Relaxed structures: EuRh2Ge2

Films of EuRh2Ge2 with (100) faces were cut to different thicknesses. Each has the bulk's composition, and bare surfaces. The in-plane lattice was held at the bulk's, and all atoms relaxed.

EuRh2Ge2 (I4/mmm), spin-polarized, relaxed in PBEsol:
{"group": "I4/mmm", "cell": {"a": 4.123, "c": 10.461}, "sites": [["Eu", "2a", 0, 0, 0], ["Ge", "4e", 0, 0, 0.374], ["Rh", "4d", 0, 0.5, 0.25]]}

EuRh2Ge2 (I4/mmm), spin-polarized, relaxed in r2SCAN:
{"group": "I4/mmm", "cell": {"a": 4.163, "c": 10.587}, "sites": [["Eu", "2a", 0, 0, 0], ["Ge", "4e", 0, 0, 0.3714], ["Rh", "4d", 0, 0.5, 0.25]]}

The (100) surface of EuRh2Ge2 (I4/mmm), 4.1 Å film, spin-polarized, relaxed in PBEsol:
10
Lattice="10.4612 0 0 0 4.1235 0 0 0 15.0617" pbc="T T F"
Ge 1.379 2.062 6.291
Ge 9.083 2.062 6.291
Rh 2.527 0 6.66
Rh 7.934 0 6.66
Eu 5.231 2.062 6.779
Eu 0 0 8.283
Rh 2.704 2.062 8.402
Rh 7.758 2.062 8.402
Ge 3.852 0 8.771
Ge 6.609 0 8.771

The (100) surface of EuRh2Ge2 (I4/mmm), 4.1 Å film, spin-polarized, relaxed in r2SCAN:
10
Lattice="10.5865 0 0 0 4.1632 0 0 0 15.0617" pbc="T T F"
Ge 1.412 2.082 6.316
Ge 9.175 2.082 6.316
Rh 2.54 0 6.652
Rh 8.046 0 6.652
Eu 5.293 2.082 6.728
Eu 0 0 8.334
Rh 2.753 2.082 8.409
Rh 7.833 2.082 8.409
Ge 3.881 0 8.745
Ge 6.705 0 8.745

The (100) surface of EuRh2Ge2 (I4/mmm), 6.2 Å film, spin-polarized, relaxed in PBEsol:
15
Lattice="10.4612 0 0 0 4.1235 0 0 0 17.1235" pbc="T T F"
Ge 1.353 2.062 6.416
Ge 9.108 2.062 6.416
Eu 5.231 2.062 6.479
Rh 2.54 0 6.648
Rh 7.922 0 6.648
Eu 0 0 8.562
Ge 3.953 0 8.562
Ge 6.508 0 8.562
Rh 2.651 2.062 8.562
Rh 7.81 2.062 8.562
Rh 2.54 0 10.476
Rh 7.922 0 10.476
Eu 5.231 2.062 10.645
Ge 1.353 2.062 10.707
Ge 9.108 2.062 10.707

The (100) surface of EuRh2Ge2 (I4/mmm), 6.2 Å film, spin-polarized, relaxed in r2SCAN:
15
Lattice="10.5865 0 0 0 4.1632 0 0 0 17.1235" pbc="T T F"
Ge 1.407 2.082 6.409
Eu 5.293 2.082 6.426
Ge 9.179 2.082 6.409
Rh 2.568 0 6.644
Rh 8.019 0 6.644
Eu 0 0 8.562
Ge 3.99 0 8.562
Ge 6.596 0 8.562
Rh 2.7 2.082 8.562
Rh 7.887 2.082 8.562
Rh 2.568 0 10.479
Rh 8.019 0 10.479
Ge 1.407 2.082 10.715
Eu 5.293 2.082 10.697
Ge 9.179 2.082 10.715

The (100) surface of EuRh2Ge2 (I4/mmm), 8.2 Å film, spin-polarized, relaxed in PBEsol:
20
Lattice="10.4612 0 0 0 4.1235 0 0 0 19.1852" pbc="T T F"
Ge 1.401 2.062 6.384
Ge 9.06 2.062 6.384
Eu 5.231 2.062 6.52
Rh 2.588 0 6.66
Rh 7.873 0 6.66
Eu 0 0 8.366
Ge 3.945 0 8.637
Ge 6.516 0 8.637
Rh 2.659 2.062 8.567
Rh 7.802 2.062 8.567
Ge 1.286 2.062 10.549
Ge 9.176 2.062 10.549
Rh 2.572 0 10.618
Rh 7.89 0 10.618
Eu 5.231 2.062 10.819
Rh 2.642 2.062 12.525
Rh 7.819 2.062 12.525
Eu 0 0 12.665
Ge 3.83 0 12.801
Ge 6.631 0 12.801

The (100) surface of EuRh2Ge2 (I4/mmm), 8.2 Å film, spin-polarized, relaxed in r2SCAN:
20
Lattice="10.5865 0 0 0 4.1632 0 0 0 19.1852" pbc="T T F"
Ge 1.491 2.082 6.353
Eu 5.293 2.082 6.447
Ge 9.096 2.082 6.353
Rh 2.64 0 6.648
Rh 7.947 0 6.648
Eu 0 0 8.318
Ge 3.981 0 8.639
Ge 6.605 0 8.639
Rh 2.706 2.082 8.566
Rh 7.88 2.082 8.566
Ge 1.312 2.082 10.546
Ge 9.274 2.082 10.546
Rh 2.587 0 10.619
Rh 7.999 0 10.619
Eu 5.293 2.082 10.867
Rh 2.653 2.082 12.537
Rh 7.933 2.082 12.537
Eu 0 0 12.739
Ge 3.803 0 12.832
Ge 6.784 0 12.832
